Computed properties of Sb2Se (P4/nmm)

Sb2Se was derived from Ta2Se (P4/nmm) by replacing Ta by Sb.

The geometry is from PBE+D3(BJ) (VASP, 450 eV cutoff) under symmetry constraints.

Computing times, on virtual CPUs of a shared server
Method | k-points | One run
PBE+D3(BJ) (VASP) | 13×13×4 | 1.8 min on 1 CPU
r2SCAN+rVV10 (VASP) | 13×13×4 | 7.8 min on 1 CPU
One run is the wall time to compute the 6-atom cell from scratch, at fixed geometry with those k-points, plus any analysis of its bands, orbitals and charges, which differs between methods.

A machine-learned potential finds that this structure, once disturbed, distorts and gains at least 111 meV per atom. The density of states is a broadened average over interpolated bands, and can be 20% or more from the value at the Fermi level itself.

Method | Formation energy (eV/atom) | Volume per atom (Å³) | Density of states at E_F (states/eV per atom)
PBE+D3(BJ) | 0.070 | 25.36 | 0.44

It has no band gap in PBE+D3(BJ), and the states at the Fermi level are mainly Sb p and Se p.

In PBE+D3(BJ) it is unstable against its elements.

The crystal is tetragonal, P4/nmm (No. 129, origin choice 1), with a = 3.596 Å, c = 11.771 Å. Its sites are Se 2c (1/2, 0, 0.3902); Sb 2c (0, 1/2, 0.2762), 2c (1/2, 0, 0.0722).